Magnetic moments of Y2MnP3 (P63/mmc)

The starting structure is that of Y2RhSi3 (P63/mmc), with Rh replaced by Mn, and Si replaced by P.

Method
VASP relaxed the atoms and the lattice in PBE, with PBE PAW potentials (P, Mn_pv, Y_sv), a 520 eV cutoff, Gaussian smearing of 0.1 eV and 4×4×4 k-points along the computed cell's own vectors. The spins are collinear and spin–orbit coupling is left out, so no moment has an orbital part. An atom's moment is the part within a sphere round it, so the atoms' moments needn't add up to the cell's.

Computing times, on virtual CPUs of a shared Intel Xeon server
Method | k-points | Work | Runs | Total CPU time
PBE (VASP) | 4×4×4 | 1 cell of 24 atoms, relaxed | 5 | 4 h
A total includes any relaxation, mostly from another method's geometry, and further runs for band edges, spin states, other properties or references, whose cells and meshes can differ.

A machine-learned potential finds that the relaxed structure, once disturbed, distorts and gains about 38 meV per atom or more. The PBE formation energy is against the pure elements, each relaxed by the same method, and has no fitted corrections. In a test on known compounds, such values lay typically 0.05 eV per atom from measured enthalpies, and over 0.18 in one case of ten. It doesn't show whether the crystal is stable against other compounds.

Results
Net spin moment of the 24-atom cell: PBE gives 0.00 μB
Formation energy: PBE gives −0.843 eV/atom
Volume: PBE gives 18.23 Å³ per atom

In PBE the state given has no atom with a moment of 0.1 μB or more, and no gap or one of under 0.1 eV. Its spins started with sizes of 4 μB on Mn. The crystal was first relaxed from a start with parallel spins, and two other patterns of signs were then tried at that geometry. Both ended with much the same moments as the first. An order that wasn't tried may lie lower. The relaxation kept the symmetry of the atoms and their starting spins. Any distortions of under 0.02 Å were then averaged out.

Structure
The crystal is hexagonal (P63/mmc). Its 24-atom cell in JSON:
{"lattice_angstrom": [[8.3319, 0.0, 0.0], [-4.166, 7.2157, 0.0], [0.0, 0.0, 7.279]], "species": ["P", "P", "P", "P", "P", "P", "P", "P", "P", "P", "P", "P", "Mn", "Mn", "Mn", "Mn", "Y", "Y", "Y", "Y", "Y", "Y", "Y", "Y"], "fractional": [[0.8163, 0.6326, 0.9749], [0.3674, 0.1837, 0.9749], [0.8163, 0.1837, 0.9749], [0.1837, 0.3674, 0.0251], [0.6326, 0.8163, 0.0251], [0.1837, 0.8163, 0.0251], [0.1837, 0.3674, 0.4749], [0.6326, 0.8163, 0.4749], [0.1837, 0.8163, 0.4749], [0.8163, 0.6326, 0.5251], [0.3674, 0.1837, 0.5251], [0.8163, 0.1837, 0.5251], [0.6667, 0.3333, 0.8974], [0.3333, 0.6667, 0.1026], [0.3333, 0.6667, 0.3974], [0.6667, 0.3333, 0.6026], [0.0, 0.0, 0.75], [0.0, 0.0, 0.25], [0.4739, 0.9478, 0.75], [0.0522, 0.5261, 0.75], [0.4739, 0.5261, 0.75], [0.5261, 0.0522, 0.25], [0.9478, 0.4739, 0.25], [0.5261, 0.4739, 0.25]]}

Spin moments in μB, in the same order of atoms:
PBE: 0.00 0.00 0.00 0.00 0.00 0.00 0.00 0.00 0.00 0.00 0.00 0.00 0.00 0.00 0.00 0.00 0.00 0.00 0.00 0.00 0.00 0.00 0.00 0.00